CuAsO4 (I41md)

The starting structure is a calculated one from the Alexandria database (agm002173152).

VASP relaxed the cell in r2SCAN, with PBE PAW potentials (O, Cu, As), a 520 eV cutoff, Gaussian smearing of 0.02 eV. That geometry also served for PBEsol+U (VASP; U = 5.2 eV on Cu d). A copy was also relaxed with PBEsol (GPAW) and the machine-learned potential SevenNet-l3i5+D3(BJ).

Computing times, on virtual CPUs of a shared Intel Xeon server
Method | k-points | One run
r2SCAN (VASP) | 6×6×6 | not given
r2SCAN (GPAW) | 6×6×6 | 5.3 min on 4 CPUs
PBEsol (GPAW) | 6×6×6 | 2.7 min on 2 CPUs
PBEsol+U (VASP) | 6×6×6 | not given
rSCAN (VASP) | 6×6×6 | not given
v2-sregTM (VASP) | 6×6×6 | not given
SevenNet-l3i5+D3(BJ) | n/a | 1 s on 1 CPU
One run is the wall time to compute the 12-atom cell from scratch, at fixed geometry with those k-points, plus any analysis of its bands, orbitals and charges, which differs between methods.

Method | Band gap (eV) | Formation energy (eV/atom) | Volume per atom (Å³) | Bulk modulus (GPa)
r2SCAN | 0.00 | −0.957 | 9.54 | n/a
PBEsol | 0.00 | −0.832 | 9.69 | n/a
PBEsol+U | 0.25 | n/a | n/a | n/a
SevenNet-l3i5+D3(BJ) | n/a | −0.844 | 9.66 | 190

It has no band gap in r2SCAN. In GPAW, r2SCAN gives a formation energy of −0.871 eV/atom.

At 0 K, SevenNet-l3i5+D3(BJ) finds no imaginary vibration at the zone centre.

The crystal is tetragonal (I41md). Its primitive cell in extended XYZ format, in Å:
12
Lattice="-3.1572 3.1572 2.8716 3.1572 -3.1572 2.8716 3.1572 3.1572 -2.8716" pbc="T T T"
O 0 1.182 0.011
O -1.182 3.157 1.447
O 0 5.132 0.011
O 1.182 3.157 1.447
O 0 1.202 2.747
O 1.956 0 1.311
O 3.157 1.956 -0.125
O 4.359 0 1.311
Cu 0 0 4.312
Cu 0 3.157 0.005
As 0 0 1.363
As 0 3.157 2.799

Cu has 6 O at 1.86 to 1.97 Å; As has 6 O at 1.80 to 1.96 Å.